Monoclinic MnVCo6Si4 from first principles

MnVCo6Si4 was derived from MnCo3Ga2 (Cmmm) by replacing 50% of the Mn by V in an ordered pattern, then replacing Ga by Si.

We optimised the atoms and lattice with plane-wave PBEsol, keeping the symmetry. For comparison we relaxed it with the machine-learned potential SevenNet-0 and r2SCAN.

Computing times, on virtual CPUs of a shared AMD EPYC server
Method | k-points | One run
PBEsol | 7×7×5 | 2 min on 1 CPU
r2SCAN | 7×7×5 | 1.8 min on 1 CPU
SevenNet-0 | n/a | under 1 s on 1 CPU
PBEsol+DMFT (w2dynamics) | 8×8×6 | not given
One run is the wall time to compute the 12-atom cell from scratch, at fixed geometry with those k-points, plus any analysis of its bands, orbitals and charges, which differs between methods. DMFT's k-points and times are for primitive cells, which can have fewer atoms, and one run covers its bands and all the iterations of its loop.

The formation energy's elemental references include antiferromagnetic fcc Mn. Bulk MnVCo6Si4 was computed with parallel spins. At its relaxed geometry under PBEsol, the lower of two antiparallel starts ends about 15 meV per magnetic atom higher, and no other order was tried.

{"space_group": "C2/m (No. 12)", "abc_angstrom": [7.788, 5.65, 6.193], "angles": [90, 108.32, 90], "sites": [["V", "2a", 0, 0, 0], ["Mn", "2b", 0, 0.5, 0], ["Co", "4e", 0.25, 0.25, 0], ["Co", "8j", 0.087, 0.2477, 0.3481], ["Si", "4i", 0.1709, 0, 0.6759], ["Si", "4i", 0.3326, 0, 0.3233]]}

At 0 K, PBEsol finds no imaginary vibration at the zone centre.

Property | Method and value
Formation energy (eV/atom) | PBEsol gives −0.457, SevenNet-0 gives −0.459, r2SCAN gives −0.414
Spin moment per atom (μB) | PBEsol gives 0.78, r2SCAN gives 0.83
Volume per atom (Å³) | PBEsol gives 10.78, SevenNet-0 gives 10.95, r2SCAN gives 10.92
Bulk modulus (GPa) | PBEsol gives 228, SevenNet-0 gives 248

It has no band gap in PBEsol, and the states at the Fermi level are mainly Co d and V d. The hybrid HSE06 in a DFT program has no result, as its electronic state failed the program's own checks. The hybrid HISS in a DFT program has no result, as its electronic state failed the program's own checks. Dynamical mean-field theory (PBEsol+DMFT in w2dynamics; U = 7.3 eV and J = 0.88 eV on Co d; U = 6 eV and J = 0.76 eV on Mn d; U = 4.9 eV and J = 0.64 eV on V d) describes the paramagnet at 600 K. Such results depend on U and J. The paramagnet is a metal whose carriers scatter off the localised d electrons of Mn, so no mass enhancement is given. It has unscreened d moments of up to 3.2 μB.